Relaxed structures: GeBi2Sb2Te7

In GeBi2Sb2Te7, every Te atom was replaced by S or Se. Each began in the structure of GeBi2Sb2Te7, and the atoms and the lattice relaxed within its symmetry.

GeBi2Sb2Te7 (P-3m1), relaxed in r2SCAN+rVV10 (our DFT code):
{"group": "P-3m1", "cell": {"a": 4.313, "c": 24.251}, "sites": [["Bi", "2d", "1/3", "2/3", 0.4145], ["Ge", "1a", 0, 0, 0], ["Sb", "2d", "1/3", "2/3", 0.1503], ["Te", "1b", 0, 0, 0.5], ["Te", "2c", 0, 0, 0.2195], ["Te", "2d", "1/3", "2/3", 0.6579], ["Te", "2d", "1/3", "2/3", 0.9315]]}

GeBi2Sb2S7 (P-3m1), relaxed in r2SCAN+rVV10 (our DFT code):
{"group": "P-3m1", "cell": {"a": 3.929, "c": 21.791}, "sites": [["Bi", "2d", "1/3", "2/3", 0.4129], ["Ge", "1a", 0, 0, 0], ["S", "1b", 0, 0, 0.5], ["S", "2c", 0, 0, 0.2163], ["S", "2d", "1/3", "2/3", 0.655], ["S", "2d", "1/3", "2/3", 0.9309], ["Sb", "2d", "1/3", "2/3", 0.1522]]}

GeBi2Sb2S7 (P-3m1), relaxed in rVV10 (our DFT code):
{"group": "P-3m1", "cell": {"a": 4.007, "c": 21.71}, "sites": [["Bi", "2d", "1/3", "2/3", 0.4116], ["Ge", "1a", 0, 0, 0], ["S", "1b", 0, 0, 0.5], ["S", "2c", 0, 0, 0.2215], ["S", "2d", "1/3", "2/3", 0.6574], ["S", "2d", "1/3", "2/3", 0.9288], ["Sb", "2d", "1/3", "2/3", 0.1564]]}

GeBi2Sb2S7 (P-3m1), relaxed in LDA (CP2K):
{"group": "P-3m1", "cell": {"a": 3.894, "c": 20.768}, "sites": [["Bi", "2d", "1/3", "2/3", 0.4103], ["Ge", "1a", 0, 0, 0], ["S", "1b", 0, 0, 0.5], ["S", "2c", 0, 0, 0.2252], ["S", "2d", "1/3", "2/3", 0.6625], ["S", "2d", "1/3", "2/3", 0.9296], ["Sb", "2d", "1/3", "2/3", 0.1564]]}

GeBi2Sb2Se7 (P-3m1), relaxed in r2SCAN+rVV10 (our DFT code):
{"group": "P-3m1", "cell": {"a": 4.064, "c": 22.676}, "sites": [["Bi", "2d", "1/3", "2/3", 0.4133], ["Ge", "1a", 0, 0, 0], ["Sb", "2d", "1/3", "2/3", 0.1521], ["Se", "1b", 0, 0, 0.5], ["Se", "2c", 0, 0, 0.2192], ["Se", "2d", "1/3", "2/3", 0.657], ["Se", "2d", "1/3", "2/3", 0.9308]]}

GeBi2Sb2Se7 (P-3m1), relaxed in rVV10 (our DFT code):
{"group": "P-3m1", "cell": {"a": 4.159, "c": 22.565}, "sites": [["Bi", "2d", "1/3", "2/3", 0.4118], ["Ge", "1a", 0, 0, 0], ["Sb", "2d", "1/3", "2/3", 0.1565], ["Se", "1b", 0, 0, 0.5], ["Se", "2c", 0, 0, 0.2249], ["Se", "2d", "1/3", "2/3", 0.66], ["Se", "2d", "1/3", "2/3", 0.9287]]}

GeBi2Sb2Se7 (P-3m1), relaxed in LDA (CP2K):
{"group": "P-3m1", "cell": {"a": 4.035, "c": 21.687}, "sites": [["Bi", "2d", "1/3", "2/3", 0.4111], ["Ge", "1a", 0, 0, 0], ["Sb", "2d", "1/3", "2/3", 0.1561], ["Se", "1b", 0, 0, 0.5], ["Se", "2c", 0, 0, 0.227], ["Se", "2d", "1/3", "2/3", 0.6633], ["Se", "2d", "1/3", "2/3", 0.9294]]}
